Relaxed structures: InGa5P3As3

In InGa5P3As3, one P atom in 6 (next to 3 Ga and 1 In) was replaced by S or Ge. All runs used one cell of 24 atoms, in which the atoms and the lattice relaxed.

S substituting for P (next to 3 Ga and 1 In) in InGa5P3As3 (Pm), 1 in 6, relaxed in PBEsol (VASP):
24
Lattice="-6.9349 4.0039 -0.0016 6.9349 4.0039 0.0016 -0.0022 -4.0039 -9.7446" pbc="T T T"
Ga -0.001 -3.932 -9.718
Ga -0.001 -0.072 -9.718
Ga -3.508 2.002 -9.663
Ga 3.501 2.002 -9.648
As 0.014 0.004 -7.282
P -3.478 2.002 -7.304
P 3.451 2.002 -7.299
As 0.014 4 -7.282
Ga -1.226 2.002 -6.562
Ga 5.714 2.002 -6.556
Ga -4.555 0.007 -6.53
Ga 2.38 -0.007 -6.529
P 2.417 0.006 -4.155
P 2.417 3.998 -4.155
As -1.25 2.002 -4.109
As 5.665 2.002 -4.088
In -5.742 2.002 -3.304
In 1.197 2.002 -3.251
Ga -2.364 3.99 -3.261
Ga 4.571 4.017 -3.259
As -2.336 4.012 -0.799
As 4.599 3.995 -0.797
P 1.185 2.002 -0.714
S 1.179 6.006 -0.694

Ge substituting for P (next to 3 Ga and 1 In) in InGa5P3As3 (Pm), 1 in 6, relaxed in PBEsol (VASP):
24
Lattice="-6.8733 3.9949 0.0126 6.8733 3.9949 -0.0126 0.0177 -3.9949 -9.8131" pbc="T T T"
Ga 3.41 -1.997 -9.756
Ga -6.819 0.028 -9.769
Ga 0.054 -0.028 -9.781
Ga 3.452 1.997 -9.736
P -3.434 1.997 -7.372
P 3.457 1.997 -7.388
As 0.006 -0.019 -7.331
As 0.006 4.014 -7.331
Ga -4.498 -0.01 -6.575
Ga 2.375 0.01 -6.588
Ga -1.191 1.997 -6.581
Ga 5.673 1.997 -6.54
P 2.398 0.012 -4.234
P 2.398 3.983 -4.234
As -1.235 1.997 -4.126
As 5.64 1.997 -4.119
In -5.637 1.997 -3.273
In 1.207 1.997 -3.255
Ga -2.342 3.993 -3.268
Ga 4.532 3.997 -3.281
As -2.312 3.993 -0.8
As 4.562 3.997 -0.812
P 1.141 1.997 -0.71
Ge 1.13 5.992 -0.735
